Relaxed structures: KMnFeAs2

Films of KMnFeAs2 with (110) faces were cut to different thicknesses. Each has the bulk's composition, and bare surfaces. Indices refer to the conventional cell of the ordered crystal (Cmme). On the tetragonal axes of the simpler crystal in which Mn and Fe aren't told apart, (110) is of the type {112}. The in-plane lattice was held at the bulk's, and all atoms relaxed.

The (110) surface of KMnFeAs2 (Cmme), 4.9 Å film, spin-polarized, relaxed in PBEsol (VASP):
10
Lattice="5.1777 0 0 0 7.5979 0 0 0 16.8522" pbc="T T F"
As 3.59 1.451 6.607
K 1.144 3.416 6.74
Mn 2.352 7.284 7.39
As 3.925 5.387 7.522
Fe 4.863 7.51 7.618
Fe 0.315 5.93 9.234
As 1.252 0.455 9.331
Mn 2.826 6.156 9.462
K 4.034 2.427 10.113
As 1.588 4.392 10.245

The (110) surface of KMnFeAs2 (Cmme), 7.3 Å film, spin-polarized, relaxed in PBEsol (VASP):
15
Lattice="5.1777 0 0 0 7.5979 0 0 0 19.2812" pbc="T T F"
As 3.862 1.357 6.386
K 1.302 3.522 6.675
Mn 2.525 7.367 7.377
Fe 5.103 7.456 7.504
As 3.966 5.464 7.84
As 1.301 0.613 9.23
K 3.898 2.482 9.641
Fe 0.075 6.281 9.641
Mn 2.676 6.281 9.641
As 1.301 4.352 10.051
As 3.966 7.099 11.442
Fe 5.103 5.107 11.778
Mn 2.525 5.195 11.904
K 1.302 1.443 12.607
As 3.862 3.608 12.895

The (110) surface of KMnFeAs2 (Cmme), 9.7 Å film, spin-polarized, relaxed in PBEsol (VASP):
20
Lattice="5.1777 0 0 0 7.5979 0 0 0 21.7102" pbc="T T F"
As 4.138 1.25 6.343
K 1.46 3.471 6.663
Mn 2.68 7.344 7.31
Fe 0.147 7.288 7.418
As 4.031 5.439 7.869
As 1.364 0.602 9.123
K 3.935 2.547 9.494
Mn 2.642 6.261 9.624
Fe 0.051 6.329 9.689
As 1.283 4.449 10.322
As 3.895 7.236 11.388
Fe 5.127 5.356 12.021
Mn 2.536 5.424 12.086
K 1.243 1.54 12.217
As 3.814 3.485 12.588
As 1.146 6.246 13.842
Fe 5.03 4.397 14.293
Mn 2.497 4.341 14.401
K 3.717 0.616 15.047
As 1.04 2.837 15.367
